Crystal record: Ti4ZnInC2 (P-6m2)

This crystal was derived from Ti4CuInC2 (P-6m2) by replacing Cu by Zn.

We optimised the atoms and lattice with plane-wave r2SCAN in our DFT code, keeping the symmetry. For comparison we relaxed it with the hybrid HSE06 (our DFT code) and PBEsol (our DFT code).

Computing times, on virtual CPUs of a shared AMD EPYC server
Method | k-points | One run
r2SCAN (our DFT code) | 13×13×3 | 32 s on 1 CPU
PBEsol (our DFT code) | 13×13×3 | 31 s on 1 CPU
SCAN (GPAW) | 13×13×3 | not given
HSE03 (our DFT code) | 11×11×3 | 46 s on 6 CPUs
HSE06 (our DFT code) | 11×11×3 | 54 s on 6 CPUs
One run is the wall time to compute the 8-atom cell from scratch, at fixed geometry with those k-points, plus any analysis of its bands, orbitals and charges, which differs between methods.

The formation energy's elemental references include diamond-cubic C. The resistivity is only the part that phonons cause in a perfect, ordered crystal, by the Boltzmann equation with harmonic phonons and no thermal expansion. In tests, half of 74 compounds measured 1.1 to 2 times r2SCAN's value, or 1.2 to 2.1 times PBEsol's, in part from their defects. A quarter measured more, carbides often several times as much, and a few about a third less than was computed. The mean over directions is the inverse of the mean conductivity, and is near a polycrystal's value. HSE06 tends to make a metal's bands too wide and its moments too large, so a GGA is often nearer to measurement.

Formation energy (eV/atom): r2SCAN gives −0.733, HSE06 gives −0.733, PBEsol gives −0.670
Volume per atom (Å³): r2SCAN gives 14.37, HSE06 gives 14.28, PBEsol gives 14.06
Resistivity from phonons at 300 K (mean over directions), in μΩ cm: PBEsol gives 28.0
Bulk modulus (GPa): PBEsol gives 135

It has no band gap in r2SCAN, and the states at the Fermi level are mainly Ti d. It has none in HSE03 or HSE06 either.

At 0 K, PBEsol finds no imaginary vibration in a supercell of 400 atoms.

data_Ti4ZnInC2
_symmetry_space_group_name_H-M 'P-6m2'
_symmetry_Int_Tables_number 187
_cell_length_a 3.089
_cell_length_b 3.089
_cell_length_c 13.916
_cell_angle_alpha 90
_cell_angle_beta 90
_cell_angle_gamma 120
loop_
_atom_site_label
_atom_site_fract_x
_atom_site_fract_y
_atom_site_fract_z
C1 0.3333 0.6667 0.2441
Ti1 0.6667 0.3333 0.3246
Ti2 0 0 0.1618
Zn1 0.6667 0.3333 0
In1 0 0 0.5